Relaxed structures: FeIr2Ni4Ge

Biaxial strain was applied to FeIr2Ni4Ge in the (100) plane. Positive strain is tensile. Indices refer to the conventional cell of the ordered crystal (P4/mmm). The atoms and the rest of the lattice relaxed, so that the only stress is the imposed one.

FeIr2Ni4Ge (P4/mmm), -0.5% biaxial strain in the (100) plane, spin-polarized, relaxed in PBE:
{"group": "Pmmm", "cell": {"a": 3.743, "b": 5.112, "c": 5.157}, "sites": [["Fe", "1a", 0, 0, 0], ["Ge", "1g", 0, 0.5, 0.5], ["Ir", "1c", 0, 0, 0.5], ["Ir", "1e", 0, 0.5, 0], ["Ni", "4v", 0.5, 0.2445, 0.2439]]}

FeIr2Ni4Ge (P4/mmm), -1% biaxial strain in the (100) plane, spin-polarized, relaxed in PBE:
{"group": "Pmmm", "cell": {"a": 3.724, "b": 5.086, "c": 5.178}, "sites": [["Fe", "1a", 0, 0, 0], ["Ge", "1g", 0, 0.5, 0.5], ["Ir", "1c", 0, 0, 0.5], ["Ir", "1e", 0, 0.5, 0], ["Ni", "4v", 0.5, 0.2447, 0.2437]]}

FeIr2Ni4Ge (P4/mmm), -1.5% biaxial strain in the (100) plane, spin-polarized, relaxed in PBE:
{"group": "Pmmm", "cell": {"a": 3.705, "b": 5.061, "c": 5.2}, "sites": [["Fe", "1a", 0, 0, 0], ["Ge", "1g", 0, 0.5, 0.5], ["Ir", "1c", 0, 0, 0.5], ["Ir", "1e", 0, 0.5, 0], ["Ni", "4v", 0.5, 0.245, 0.2434]]}

FeIr2Ni4Ge (P4/mmm), -1.5% biaxial strain in the (100) plane, other dimensions held, spin-polarized, relaxed in PBE:
{"group": "Pmmm", "cell": {"a": 3.705, "b": 5.061, "c": 5.138}, "sites": [["Fe", "1a", 0, 0, 0], ["Ge", "1g", 0, 0.5, 0.5], ["Ir", "1c", 0, 0, 0.5], ["Ir", "1e", 0, 0.5, 0], ["Ni", "4v", 0.5, 0.2449, 0.2441]]}
